Relaxed structures: KZrSe2F

In KZrSe2F, one Se atom in 16 (5-fold site) was replaced by S or I. All runs used one cell of 40 atoms, in which the atoms and the lattice relaxed.

KZrSe2F (P21/m), relaxed in r2SCAN+SOC:
{"group": "P2_1/m", "cell": {"a": 7.653, "b": 3.885, "c": 9.022, "beta": 108.27}, "sites": [["F", "2e", 0.0485, 0.75, 0.7523], ["K", "2e", 0.1883, 0.75, 0.2994], ["Se", "2e", 0.304, 0.25, 0.0309], ["Se", "2e", 0.3451, 0.25, 0.6273], ["Zr", "2e", 0.3235, 0.75, 0.8193]]}

S substituting for Se (5-fold site) in KZrSe2F (P21/m), 1 in 16, relaxed in r2SCAN:
40
Lattice="4.8603 0 8.5253 -7.648 7.7488 0.0305 -7.648 -7.7488 0.0305" pbc="T T T"
Se -5.42 -2.914 0.289
Se -13.067 0.977 0.319
Se -5.41 0.967 0.289
Se -5.41 4.845 0.289
Zr -10.623 -2.898 1.593
Zr -2.998 -2.947 1.582
Zr -10.646 1.009 1.613
Zr -2.975 0.961 1.562
F -1.063 0.975 2.142
F -8.711 -2.912 2.173
F -8.733 0.997 2.195
F -8.733 4.815 2.195
K -7.008 -4.843 2.6
K -7.061 -0.957 2.58
K -7.022 2.906 2.588
K -7.061 6.769 2.58
S -3.66 -4.843 3.088
Se -11.345 -0.956 3.236
Se -3.697 -0.981 3.205
Se -3.685 2.906 3.204
Se -6.749 -2.904 5.384
Se -6.74 0.967 5.384
Se 0.899 0.966 5.353
Se -6.74 4.844 5.384
K -3.399 -6.767 5.962
K -3.399 -2.919 5.962
K -3.385 0.962 6.002
K -3.385 4.85 6.002
F -1.72 -4.843 6.394
F -1.719 -0.983 6.429
F -1.721 2.906 6.431
F -9.367 -0.954 6.46
Zr -7.451 -0.965 7.035
Zr 0.197 -0.973 7.005
Zr -7.457 2.906 7.023
Zr 0.195 2.906 7.002
Se -5.022 -4.843 8.303
Se -5.024 -0.952 8.315
Se 2.624 -0.985 8.285
Se -5.021 2.906 8.291

S substituting for Se (5-fold site) in KZrSe2F (P21/m), 1 in 16, relaxed in PBEsol:
40
Lattice="4.9083 0 8.4582 -7.6401 7.6353 -0.0173 -7.6401 -7.6353 -0.0173" pbc="T T T"
Se -13.054 0.961 0.245
Se -5.413 -2.87 0.262
Se -5.404 0.953 0.262
Se -5.404 4.773 0.262
Zr -10.624 -2.857 1.508
Zr -3.009 -2.902 1.546
Zr -2.984 0.948 1.526
Zr -10.649 0.993 1.528
F -8.726 -2.873 2.126
F -8.75 0.978 2.148
F -1.086 0.965 2.144
F -8.75 4.748 2.148
K -6.988 -4.772 2.536
K -7.054 -0.945 2.512
K -7.021 2.863 2.519
K -7.054 6.671 2.512
S -3.708 -4.772 3.037
Se -3.76 -0.964 3.15
Se -11.401 -0.945 3.133
Se -3.749 2.863 3.149
Se -6.626 -2.86 5.274
Se -6.615 0.953 5.276
Se 1.014 0.951 5.292
Se -6.615 4.773 5.276
K -3.345 -6.667 5.863
K -3.345 -2.877 5.863
K -3.329 0.948 5.907
K -3.329 4.779 5.907
F -1.64 -4.772 6.282
F -1.64 -0.971 6.315
F -9.28 -0.938 6.297
F -1.642 2.863 6.316
Zr -7.377 -0.951 6.909
Zr 0.263 -0.958 6.926
Zr -7.383 2.863 6.897
Zr 0.261 2.863 6.923
Se -4.964 -4.772 8.166
Se 2.674 -0.971 8.196
Se -4.966 -0.938 8.179
Se -4.963 2.863 8.156

S substituting for Se (5-fold site) in KZrSe2F (P21/m), 1 in 16, relaxed in r2SCAN+SOC:
40
Lattice="4.8587 0 8.5266 -7.6467 7.7494 0.0313 -7.6467 -7.7494 0.0313" pbc="T T T"
Se -5.419 -2.914 0.29
Se -13.066 0.977 0.321
Se -5.409 0.967 0.29
Se -5.409 4.845 0.29
Zr -10.62 -2.899 1.593
Zr -2.997 -2.947 1.582
Zr -10.644 1.01 1.613
Zr -2.974 0.961 1.562
F -1.061 0.974 2.14
F -8.708 -2.912 2.172
F -8.731 0.998 2.195
F -8.731 4.815 2.195
K -7.007 -4.843 2.602
K -7.06 -0.957 2.582
K -7.02 2.906 2.591
K -7.06 6.769 2.582
S -3.658 -4.843 3.089
Se -11.341 -0.956 3.237
Se -3.695 -0.981 3.206
Se -3.682 2.906 3.205
Se -6.75 -2.904 5.385
Se -6.742 0.967 5.386
Se 0.896 0.966 5.354
Se -6.742 4.845 5.386
K -3.399 -6.767 5.961
K -3.399 -2.919 5.961
K -3.386 0.962 6.004
K -3.386 4.85 6.004
F -1.722 -4.843 6.397
F -1.72 -0.983 6.433
F -1.723 2.906 6.435
F -9.367 -0.954 6.464
Zr -7.451 -0.965 7.038
Zr 0.196 -0.973 7.007
Zr -7.457 2.906 7.026
Zr 0.194 2.906 7.004
Se -5.021 -4.843 8.305
Se -5.023 -0.952 8.317
Se 2.623 -0.985 8.286
Se -5.02 2.906 8.293

I substituting for Se (5-fold site) in KZrSe2F (P21/m), 1 in 16, relaxed in r2SCAN:
40
Lattice="4.8567 0 8.628 -7.6578 7.7811 0.0393 -7.6578 -7.7811 0.0393" pbc="T T T"
Se -5.4 -2.898 0.314
Se -5.42 0.979 0.299
Se -5.42 4.857 0.299
Se -13.058 0.953 0.354
Zr -2.921 -2.705 1.404
Zr -10.578 0.76 1.443
Zr -10.641 -2.973 1.594
Zr -2.983 1.028 1.555
F -8.714 -2.891 2.143
F -1.056 0.946 2.103
F -8.737 0.995 2.188
F -8.737 4.841 2.188
K -7.035 2.918 2.646
K -7.175 -4.863 2.657
K -7.033 -0.962 2.68
K -7.033 6.798 2.68
Se -11.309 -0.991 3.246
Se -3.652 -0.954 3.206
Se -3.666 2.918 3.263
I -3.741 -4.863 3.384
Se 0.902 0.977 5.445
Se -6.756 -2.922 5.485
Se -6.82 0.969 5.482
Se -6.82 4.867 5.482
K -3.444 1.001 6.025
K -3.444 4.834 6.025
K -3.367 -6.84 6.189
K -3.367 -2.887 6.189
F -1.765 -0.924 6.533
F -1.738 2.918 6.509
F -1.741 -4.863 6.6
F -9.422 -1.021 6.572
Zr -7.509 -0.999 7.122
Zr 0.149 -0.946 7.083
Zr 0.165 2.918 7.118
Zr -7.461 2.918 7.166
Se -5.005 -1.032 8.338
Se 2.653 -0.914 8.299
Se -5.03 -4.863 8.395
Se -5.05 2.918 8.43

I substituting for Se (5-fold site) in KZrSe2F (P21/m), 1 in 16, relaxed in PBEsol:
40
Lattice="4.9179 0 8.5525 -7.6637 7.6567 -0.012 -7.6637 -7.6567 -0.012" pbc="T T T"
Se -5.401 -2.857 0.282
Se -13.065 0.943 0.27
Se -5.424 0.963 0.267
Se -5.424 4.78 0.267
Zr -2.943 -2.671 1.375
Zr -10.607 0.757 1.363
Zr -10.673 -2.922 1.505
Zr -3.009 1.008 1.517
F -8.759 -2.835 2.093
F -1.095 0.921 2.105
F -8.789 0.992 2.156
F -8.789 4.751 2.156
K -7.218 -4.785 2.589
K -7.042 -0.942 2.601
K -7.036 2.871 2.575
K -7.042 6.685 2.601
Se -11.393 -0.974 3.141
Se -3.73 -0.94 3.153
Se -3.734 2.871 3.211
I -3.851 -4.785 3.301
Se -6.623 -2.873 5.365
Se -6.684 0.951 5.356
Se 1.041 0.959 5.377
Se -6.684 4.791 5.356
K -3.385 0.983 5.931
K -3.385 4.76 5.931
K -3.302 -6.726 6.075
K -3.302 -2.845 6.075
F -9.333 -1.001 6.388
F -1.67 -0.914 6.4
F -1.641 2.871 6.371
F -1.643 -4.785 6.456
Zr -7.435 -0.978 6.985
Zr 0.228 -0.936 6.997
Zr -7.383 2.871 7.02
Zr 0.245 2.871 7.024
Se -4.976 -4.785 8.249
Se -4.953 -1.021 8.194
Se 2.711 -0.893 8.206
Se -4.992 2.871 8.284

I substituting for Se (5-fold site) in KZrSe2F (P21/m), 1 in 16, relaxed in r2SCAN+SOC:
40
Lattice="4.8562 0 8.6302 -7.6576 7.7819 0.0396 -7.6576 -7.7819 0.0396" pbc="T T T"
Se -5.4 -2.898 0.315
Se -5.42 0.979 0.299
Se -5.42 4.858 0.299
Se -13.057 0.953 0.354
Zr -2.92 -2.705 1.404
Zr -10.578 0.76 1.443
Zr -10.64 -2.973 1.594
Zr -2.982 1.028 1.554
F -8.712 -2.891 2.142
F -1.055 0.946 2.102
F -8.737 0.995 2.189
F -8.737 4.841 2.189
K -7.176 -4.864 2.658
K -7.033 -0.962 2.681
K -7.035 2.918 2.65
K -7.033 6.798 2.681
Se -11.308 -0.992 3.246
Se -3.65 -0.954 3.207
Se -3.663 2.918 3.263
I -3.741 -4.864 3.386
Se 0.901 0.977 5.447
Se -6.756 -2.922 5.487
Se -6.821 0.969 5.484
Se -6.821 4.867 5.484
K -3.446 1.001 6.026
K -3.446 4.835 6.026
K -3.368 -6.84 6.191
K -3.368 -2.887 6.191
F -1.765 -0.924 6.536
F -1.739 2.918 6.512
F -1.742 -4.864 6.603
F -9.423 -1.021 6.575
Zr -7.509 -0.999 7.125
Zr 0.149 -0.946 7.085
Zr 0.165 2.918 7.12
Zr -7.461 2.918 7.169
Se -5.005 -1.031 8.34
Se 2.653 -0.914 8.3
Se -5.03 -4.864 8.397
Se -5.05 2.918 8.433
